Computed properties of In4AlP4As (R3m)

The starting structure is that of InP (F-43m), with 1/5 of the P replaced by As and 1/5 of the In replaced by Al in one ordered arrangement.

How was it computed?
VASP relaxed the cell in PBEsol, with PBE PAW potentials (Al, P, As, In_d), a 450 eV cutoff, Gaussian smearing of 0.02 eV. That geometry also served for MS2 (VASP). A copy was also relaxed with the machine-learned potential PET-OMAD-S.

Computing times, on virtual CPUs of a shared server
Method | k-points | One run
PBEsol (VASP) | 7×7×7 | 4.5 min on 2 CPUs
MS2 (VASP) | 7×7×7 | 26 min on 2 CPUs
PET-OMAD-S | n/a | under 1 s on 1 CPU
One run is the wall time to compute the 10-atom cell from scratch, at fixed geometry with those k-points, plus any analysis of its bands, orbitals and charges, which differs between methods.

The formation energy's elemental references include orthorhombic P.

Where are the atoms?
data_In4AlP4As
_symmetry_space_group_name_H-M 'R3m'
_symmetry_Int_Tables_number 160
_cell_length_a 4.127
_cell_length_b 4.127
_cell_length_c 50.609
_cell_angle_alpha 90
_cell_angle_beta 90
_cell_angle_gamma 120
loop_
_atom_site_label
_atom_site_fract_x
_atom_site_fract_y
_atom_site_fract_z
Al1 0 0 0.3992
P1 0 0 0.9519
P2 0 0 0.5512
P3 0 0 0.7456
P4 0 0 0.3526
As1 0 0 0.149
In1 0 0 0.0021
In2 0 0 0.6015
In3 0 0 0.2008
In4 0 0 0.7961

Al has 4 P at 2.36 to 2.47 Å.

What is known of its stability?
At 0 K, PBEsol finds no imaginary vibration at the zone centre.

What does the calculation predict?
Property | Method and value
Band gap (eV) | PBEsol gives 0.50, MS2 gives 0.96
Formation energy (eV/atom) | PBEsol gives −0.250, PET-OMAD-S gives −0.251
Volume per atom (Å³) | PBEsol gives 24.88, PET-OMAD-S gives 24.89
Bulk modulus (GPa) | PET-OMAD-S gives 64
Harmonic-mean electron mass (m_e) | PBEsol gives 0.056
Harmonic-mean hole mass (m_e) | PBEsol gives 0.14

In PBEsol the gap is direct; the conduction edge is mainly In s and P s.